Relaxed structures: Mg2Zn2S3Se

In Mg2Zn2S3Se, every Zn atom was replaced by Cd or Hg. Each began in the structure of Mg2Zn2S3Se, and the atoms and the lattice relaxed within its symmetry.

Mg2Zn2S3Se (R3m), relaxed in r2SCAN (VASP):
{"group": "R3m", "cell": {"a": 3.941, "c": 38.926}, "sites": [["Mg", "3a", 0, 0, 0.2486], ["Mg", "3a", 0, 0, 0.4973], ["S", "3a", 0, 0, 0.1858], ["S", "3a", 0, 0, 0.4345], ["S", "3a", 0, 0, 0.6892], ["Se", "3a", 0, 0, 0.9413], ["Zn", "3a", 0, 0, 0.0042], ["Zn", "3a", 0, 0, 0.7491]]}

Mg2Zn2S3Se (R3m), relaxed in PBEsol (VASP):
{"group": "R3m", "cell": {"a": 3.923, "c": 38.892}, "sites": [["Mg", "3a", 0, 0, 0.5031], ["Mg", "3a", 0, 0, 0.7514], ["S", "3a", 0, 0, 0.3108], ["S", "3a", 0, 0, 0.566], ["S", "3a", 0, 0, 0.8142], ["Se", "3a", 0, 0, 0.058], ["Zn", "3a", 0, 0, 0.2511], ["Zn", "3a", 0, 0, 0.9954]]}

Mg2Zn2S3Se (R3m), relaxed in LDA (Quantum ESPRESSO):
{"group": "R3m", "cell": {"a": 3.876, "c": 38.475}, "sites": [["Mg", "3a", 0, 0, 0.2486], ["Mg", "3a", 0, 0, 0.4968], ["S", "3a", 0, 0, 0.1858], ["S", "3a", 0, 0, 0.4339], ["S", "3a", 0, 0, 0.6892], ["Se", "3a", 0, 0, 0.9422], ["Zn", "3a", 0, 0, 0.0047], ["Zn", "3a", 0, 0, 0.7489]]}

Mg2Cd2S3Se (R3m), relaxed in PBEsol (VASP):
{"group": "R3m", "cell": {"a": 4.113, "c": 40.163}, "sites": [["Cd", "3a", 0, 0, 0.0011], ["Cd", "3a", 0, 0, 0.7519], ["Mg", "3a", 0, 0, 0.2464], ["Mg", "3a", 0, 0, 0.5006], ["S", "3a", 0, 0, 0.1855], ["S", "3a", 0, 0, 0.4399], ["S", "3a", 0, 0, 0.6891], ["Se", "3a", 0, 0, 0.9355]]}

Mg2Hg2S3Se (R3m), relaxed in r2SCAN (VASP):
{"group": "R3m", "cell": {"a": 4.155, "c": 40.46}, "sites": [["Hg", "3a", 0, 0, 0.0001], ["Hg", "3a", 0, 0, 0.7523], ["Mg", "3a", 0, 0, 0.2463], ["Mg", "3a", 0, 0, 0.5014], ["S", "3a", 0, 0, 0.1857], ["S", "3a", 0, 0, 0.441], ["S", "3a", 0, 0, 0.6891], ["Se", "3a", 0, 0, 0.9341]]}

Mg2Hg2S3Se (R3m), relaxed in PBEsol (VASP):
{"group": "R3m", "cell": {"a": 4.141, "c": 40.185}, "sites": [["Hg", "3a", 0, 0, 0.2476], ["Hg", "3a", 0, 0, 0.9993], ["Mg", "3a", 0, 0, 0.4989], ["Mg", "3a", 0, 0, 0.7536], ["S", "3a", 0, 0, 0.3109], ["S", "3a", 0, 0, 0.5597], ["S", "3a", 0, 0, 0.8146], ["Se", "3a", 0, 0, 0.0653]]}

Mg2Hg2S3Se (R3m), relaxed in LDA (Quantum ESPRESSO):
{"group": "R3m", "cell": {"a": 4.098, "c": 39.707}, "sites": [["Hg", "3a", 0, 0, 0.0008], ["Hg", "3a", 0, 0, 0.7524], ["Mg", "3a", 0, 0, 0.2464], ["Mg", "3a", 0, 0, 0.5011], ["S", "3a", 0, 0, 0.1853], ["S", "3a", 0, 0, 0.4402], ["S", "3a", 0, 0, 0.6891], ["Se", "3a", 0, 0, 0.9347]]}

Mg2Cd2S3Se (R3m), held on the lattice of Mg2Zn2S3Se, relaxed in r2SCAN (VASP):
{"group": "R3m", "cell": {"a": 3.941, "c": 38.924}, "sites": [["Cd", "3a", 0, 0, 0.0001], ["Cd", "3a", 0, 0, 0.248], ["Mg", "3a", 0, 0, 0.4986], ["Mg", "3a", 0, 0, 0.7543], ["S", "3a", 0, 0, 0.3106], ["S", "3a", 0, 0, 0.5586], ["S", "3a", 0, 0, 0.8145], ["Se", "3a", 0, 0, 0.0653]]}

Mg2Cd2S3Se (R3m), held on the lattice of Mg2Zn2S3Se, relaxed in PBEsol (VASP):
{"group": "R3m", "cell": {"a": 3.923, "c": 38.892}, "sites": [["Cd", "3a", 0, 0, 0.2482], ["Cd", "3a", 0, 0, 0.9998], ["Mg", "3a", 0, 0, 0.4989], ["Mg", "3a", 0, 0, 0.7543], ["S", "3a", 0, 0, 0.3105], ["S", "3a", 0, 0, 0.5591], ["S", "3a", 0, 0, 0.8146], ["Se", "3a", 0, 0, 0.0646]]}
